Relaxed structures: InNbO4

The amount of Cu in InNbO4 was varied, by putting it in place of one In atom in cells of 48 and 24 atoms. In each cell the atoms and the lattice relaxed.

Cu substituting for In in InNbO4 (P2/c), 12.5% Cu, spin-polarized, relaxed in HSE06:
{"group": "C2", "cell": {"a": 13.934, "b": 11.521, "c": 9.62, "beta": 132.71}, "sites": [["Cu", "2a", 0, 0.4527, 0], ["In", "2a", 0, 0.9688, 0], ["In", "2b", 0, 0.4662, 0.5], ["In", "2b", 0, 0.9639, 0.5], ["In", "4c", 0.2478, 0.284, 0.2496], ["In", "4c", 0.2489, 0.2876, 0.7485], ["Nb", "4c", 0.0001, 0.2127, 0.7522], ["Nb", "4c", 0.0029, 0.7137, 0.7559], ["Nb", "4c", 0.2443, 0.5367, 0.4879], ["Nb", "4c", 0.2469, 0.5347, 0.0024], ["O", "4c", 0.0712, 0.32, 0.1882], ["O", "4c", 0.0739, 0.3148, 0.6953], ["O", "4c", 0.0745, 0.8151, 0.1937], ["O", "4c", 0.0788, 0.8147, 0.7001], ["O", "4c", 0.0872, 0.5667, 0.2233], ["O", "4c", 0.0944, 0.0736, 0.7365], ["O", "4c", 0.0952, 0.5739, 0.7384], ["O", "4c", 0.0965, 0.0751, 0.2402], ["O", "4c", 0.1539, 0.6763, 0.5068], ["O", "4c", 0.1553, 0.1756, 0.0132], ["O", "4c", 0.1577, 0.1769, 0.5146], ["O", "4c", 0.16, 0.6785, 0.0165], ["O", "4c", 0.1636, 0.4385, 0.0507], ["O", "4c", 0.174, 0.9335, 0.5539], ["O", "4c", 0.1743, 0.4361, 0.5529], ["O", "4c", 0.1752, 0.9356, 0.0516]]}

Cu substituting for In in InNbO4 (P2/c), 12.5% Cu, spin-polarized, relaxed in PBEsol:
{"group": "C2", "cell": {"a": 13.961, "b": 11.533, "c": 9.633, "beta": 132.76}, "sites": [["Cu", "2a", 0, 0.4536, 0], ["In", "2a", 0, 0.9687, 0], ["In", "2b", 0, 0.4662, 0.5], ["In", "2b", 0, 0.9634, 0.5], ["In", "4c", 0.2473, 0.2841, 0.2489], ["In", "4c", 0.2489, 0.2878, 0.7486], ["Nb", "4c", 0.0001, 0.2126, 0.2481], ["Nb", "4c", 0.0029, 0.7133, 0.756], ["Nb", "4c", 0.2441, 0.5369, 0.4878], ["Nb", "4c", 0.2472, 0.5347, 0.0026], ["O", "4c", 0.071, 0.3205, 0.1882], ["O", "4c", 0.0742, 0.3158, 0.6955], ["O", "4c", 0.0747, 0.8159, 0.1938], ["O", "4c", 0.0792, 0.8154, 0.7006], ["O", "4c", 0.0867, 0.5678, 0.2232], ["O", "4c", 0.0938, 0.0743, 0.7354], ["O", "4c", 0.0952, 0.5746, 0.7378], ["O", "4c", 0.0966, 0.0758, 0.2399], ["O", "4c", 0.1542, 0.6758, 0.5078], ["O", "4c", 0.1556, 0.1745, 0.0139], ["O", "4c", 0.1581, 0.1762, 0.5156], ["O", "4c", 0.1602, 0.6777, 0.0175], ["O", "4c", 0.1638, 0.438, 0.051], ["O", "4c", 0.1739, 0.9327, 0.554], ["O", "4c", 0.174, 0.4352, 0.5528], ["O", "4c", 0.1745, 0.9345, 0.051]]}

Cu substituting for In in InNbO4 (P2/c), 12.5% Cu, spin-polarized, relaxed in r2SCAN:
{"group": "C2", "cell": {"a": 13.985, "b": 11.539, "c": 9.65, "beta": 132.76}, "sites": [["Cu", "2a", 0, 0.4534, 0], ["In", "2a", 0, 0.969, 0], ["In", "2b", 0, 0.4665, 0.5], ["In", "2b", 0, 0.9638, 0.5], ["In", "4c", 0.2476, 0.2837, 0.2494], ["In", "4c", 0.2488, 0.2877, 0.7486], ["Nb", "4c", 0.0001, 0.2133, 0.248], ["Nb", "4c", 0.0031, 0.7143, 0.7562], ["Nb", "4c", 0.2442, 0.5361, 0.4877], ["Nb", "4c", 0.2471, 0.534, 0.0025], ["O", "4c", 0.0717, 0.3206, 0.1888], ["O", "4c", 0.0744, 0.316, 0.6957], ["O", "4c", 0.075, 0.816, 0.1938], ["O", "4c", 0.0795, 0.8158, 0.7007], ["O", "4c", 0.0869, 0.5672, 0.2225], ["O", "4c", 0.0943, 0.0739, 0.7357], ["O", "4c", 0.0955, 0.5743, 0.7379], ["O", "4c", 0.0969, 0.0754, 0.24], ["O", "4c", 0.1537, 0.676, 0.5072], ["O", "4c", 0.1551, 0.1751, 0.0137], ["O", "4c", 0.1578, 0.1765, 0.5155], ["O", "4c", 0.16, 0.6781, 0.0173], ["O", "4c", 0.1635, 0.4375, 0.0506], ["O", "4c", 0.1736, 0.9325, 0.5538], ["O", "4c", 0.1738, 0.4351, 0.5526], ["O", "4c", 0.1744, 0.9344, 0.0509]]}

Cu substituting for In in InNbO4 (P2/c), 25% Cu, spin-polarized, relaxed in HSE06:
24
Lattice="-4.6867 0 -5.1177 4.8544 0 -5.087 4.7705 -5.7311 0.0154" pbc="T T T"
Nb 2.532 -3.894 -8.921
In 0.15 -1.006 -8.844
O 3.792 -4.981 -8.037
O 3.525 -2.233 -7.994
O 1.455 -3.427 -7.358
O 1.257 -0.631 -7.061
Cu 4.875 -4.812 -6.363
Nb 2.543 -1.864 -6.373
O -1.048 -0.631 -5.694
O 3.54 -3.531 -5.467
O 3.719 -0.685 -5.537
O -1.245 -3.427 -5.397
O 1.462 -2.308 -4.783
O 5.959 -4.981 -4.689
O 6.226 -2.233 -4.731
O 1.222 -5.068 -4.598
In 0.06 -1.006 -3.912
Nb 2.448 -3.898 -3.819
O 3.674 -5.068 -3.04
O 3.434 -2.308 -2.855
O 1.356 -3.531 -2.171
O 1.178 -0.685 -2.101
In 4.791 -4.701 -1.26
Nb 2.354 -1.864 -1.266

Cu substituting for In in InNbO4 (P2/c), 25% Cu, spin-polarized, relaxed in PBEsol:
24
Lattice="-4.6979 0 -5.1263 4.8574 0 -5.0876 4.7776 -5.7414 0.0194" pbc="T T T"
Nb 2.528 -3.905 -8.928
In 0.146 -1.004 -8.846
O 3.792 -4.994 -8.037
O 3.53 -2.246 -8.002
O 1.446 -3.424 -7.359
O 1.26 -0.628 -7.064
Cu 4.877 -4.814 -6.364
Nb 2.544 -1.873 -6.374
O -1.061 -0.628 -5.703
O 3.538 -3.526 -5.467
O 3.719 -0.675 -5.528
O -1.247 -3.424 -5.408
O 1.45 -2.321 -4.783
O 5.962 -4.994 -4.691
O 6.224 -2.246 -4.726
O 1.222 -5.09 -4.605
In 0.054 -1.004 -3.922
Nb 2.449 -3.902 -3.821
O 3.675 -5.09 -3.036
O 3.447 -2.321 -2.858
O 1.359 -3.526 -2.174
O 1.178 -0.675 -2.113
In 4.798 -4.714 -1.257
Nb 2.354 -1.873 -1.267

Cu substituting for In in InNbO4 (P2/c), 25% Cu, spin-polarized, relaxed in r2SCAN:
24
Lattice="-4.7065 0 -5.1364 4.8641 0 -5.0956 4.7853 -5.7437 0.0204" pbc="T T T"
Nb 2.531 -3.912 -8.943
In 0.141 -1.009 -8.865
O 3.797 -5.001 -8.051
O 3.536 -2.243 -8.012
O 1.446 -3.43 -7.376
O 1.257 -0.626 -7.084
Cu 4.884 -4.815 -6.375
Nb 2.545 -1.862 -6.387
O -1.06 -0.626 -5.706
O 3.551 -3.534 -5.476
O 3.724 -0.673 -5.538
O -1.249 -3.43 -5.414
O 1.455 -2.317 -4.795
O 5.97 -5.001 -4.698
O 6.231 -2.243 -4.737
O 1.222 -5.092 -4.615
In 0.056 -1.009 -3.925
Nb 2.452 -3.913 -3.827
O 3.681 -5.092 -3.038
O 3.449 -2.317 -2.859
O 1.353 -3.534 -2.177
O 1.179 -0.673 -2.115
In 4.805 -4.711 -1.259
Nb 2.358 -1.862 -1.266
